Relaxed structures: SnGe

Biaxial strain was applied to SnGe in the (0001) plane. Positive strain is tensile. The atoms and the rest of the lattice relaxed, so that the only stress is the imposed one.

SnGe (P3m1), relaxed in PBEsol (GPAW):
{"group": "P3m1", "cell": {"a": 4.309, "c": 14.216}, "sites": [["Ge", "1a", 0, 0, 0.1035], ["Ge", "1b", "1/3", "2/3", 0.1518], ["Ge", "1b", "1/3", "2/3", 0.3275], ["Ge", "1c", "2/3", "1/3", 0.8545], ["Sn", "1a", 0, 0, 0.3898], ["Sn", "1a", 0, 0, 0.5868], ["Sn", "1a", 0, 0, 0.9173], ["Sn", "1c", "2/3", "1/3", 0.6688]]}

SnGe (P3m1), -2.4% biaxial strain in the (0001) plane, relaxed in PBEsol (GPAW):
{"group": "P3m1", "cell": {"a": 4.205, "c": 14.438}, "sites": [["Ge", "1a", 0, 0, 0.1018], ["Ge", "1b", "1/3", "2/3", 0.1535], ["Ge", "1b", "1/3", "2/3", 0.326], ["Ge", "1c", "2/3", "1/3", 0.8532], ["Sn", "1a", 0, 0, 0.3912], ["Sn", "1a", 0, 0, 0.5846], ["Sn", "1a", 0, 0, 0.9188], ["Sn", "1c", "2/3", "1/3", 0.6709]]}

SnGe (P3m1), -1.2% biaxial strain in the (0001) plane, relaxed in PBEsol (GPAW):
{"group": "P3m1", "cell": {"a": 4.257, "c": 14.324}, "sites": [["Ge", "1a", 0, 0, 0.1026], ["Ge", "1b", "1/3", "2/3", 0.1527], ["Ge", "1b", "1/3", "2/3", 0.3268], ["Ge", "1c", "2/3", "1/3", 0.8538], ["Sn", "1a", 0, 0, 0.3906], ["Sn", "1a", 0, 0, 0.5857], ["Sn", "1a", 0, 0, 0.918], ["Sn", "1c", "2/3", "1/3", 0.6697]]}

SnGe (P3m1), +1.2% biaxial strain in the (0001) plane, relaxed in PBEsol (GPAW):
{"group": "P3m1", "cell": {"a": 4.36, "c": 14.129}, "sites": [["Ge", "1a", 0, 0, 0.1041], ["Ge", "1b", "1/3", "2/3", 0.1513], ["Ge", "1b", "1/3", "2/3", 0.3283], ["Ge", "1c", "2/3", "1/3", 0.855], ["Sn", "1a", 0, 0, 0.3891], ["Sn", "1a", 0, 0, 0.5877], ["Sn", "1a", 0, 0, 0.9166], ["Sn", "1c", "2/3", "1/3", 0.6679]]}

SnGe (P3m1), +2.4% biaxial strain in the (0001) plane, relaxed in PBEsol (GPAW):
{"group": "P3m1", "cell": {"a": 4.412, "c": 14.049}, "sites": [["Ge", "1a", 0, 0, 0.1045], ["Ge", "1b", "1/3", "2/3", 0.1508], ["Ge", "1b", "1/3", "2/3", 0.3292], ["Ge", "1c", "2/3", "1/3", 0.8555], ["Sn", "1a", 0, 0, 0.3886], ["Sn", "1a", 0, 0, 0.5887], ["Sn", "1a", 0, 0, 0.9158], ["Sn", "1c", "2/3", "1/3", 0.6668]]}

SnGe (P3m1), +2.4% biaxial strain in the (0001) plane, other dimensions held, relaxed in PBEsol (GPAW):
{"group": "P3m1", "cell": {"a": 4.412, "c": 14.216}, "sites": [["Ge", "1a", 0, 0, 0.104], ["Ge", "1b", "1/3", "2/3", 0.1515], ["Ge", "1b", "1/3", "2/3", 0.3287], ["Ge", "1c", "2/3", "1/3", 0.8549], ["Sn", "1a", 0, 0, 0.3891], ["Sn", "1a", 0, 0, 0.5883], ["Sn", "1a", 0, 0, 0.9162], ["Sn", "1c", "2/3", "1/3", 0.6672]]}
